Crystal record: InScAl2N4 (Cm)

This crystal was modelled from InGaAl2N4 (Cm; itself made from AlN by substitution) by replacing Ga by Sc.

We optimised the atoms and lattice with plane-wave PBEsol in Quantum ESPRESSO, keeping the symmetry. We then ran r2SCAN (VASP) on the result. For comparison we relaxed it with the machine-learned potential PET-OMAD-S.

Computing times, on virtual CPUs of a shared server
Method | k-points | One run
PBEsol (Quantum ESPRESSO) | 8×5×8 | 2.2 min on 6 CPUs
r2SCAN (VASP) | 8×5×8 | not given
PET-OMAD-S | n/a | under 1 s on 1 CPU
One run is the wall time to compute the 8-atom cell from scratch, at fixed geometry with those k-points, plus any analysis of its bands, orbitals and charges, which differs between methods.

{"space_group": "Cm (No. 8)", "abc_angstrom": [12.166, 3.295, 5.652], "angles": [90, 117.57, 90], "sites": [["N", "2a", 0.5726, 0, 0.8996], ["N", "2a", 0.2956, 0, 0.9623], ["N", "2a", 0.0754, 0, 0.4151], ["N", "2a", 0.8022, 0, 0.4676], ["Al", "2a", 0.7467, 0, 0.0822], ["Al", "2a", 0.2493, 0, 0.5783], ["Sc", "2a", 0.0019, 0, 0.6699], ["In", "2a", 0.4963, 0, 0.165]]}

Property | PBEsol | PET-OMAD-S | r2SCAN
Band gap (eV) | 2.04 | n/a | 2.56
Formation energy (eV/atom) | −1.103 | −1.091 | n/a
Volume per atom (Å³) | 12.55 | 12.59 | n/a
Bulk modulus (GPa) | n/a | 159 | n/a
Harmonic-mean electron mass (m_e) | 0.262 | n/a | 0.279
Harmonic-mean hole mass (m_e) | 1.31 | n/a | 1.32

In PBEsol the gap is indirect; the valence edge is mainly N p. Local-orbital vdW-DF2 in the program SIESTA disagrees on the volume per atom, giving 13.69 Å³.

At 0 K, PET-OMAD-S finds no imaginary vibration in a supercell of 16 atoms.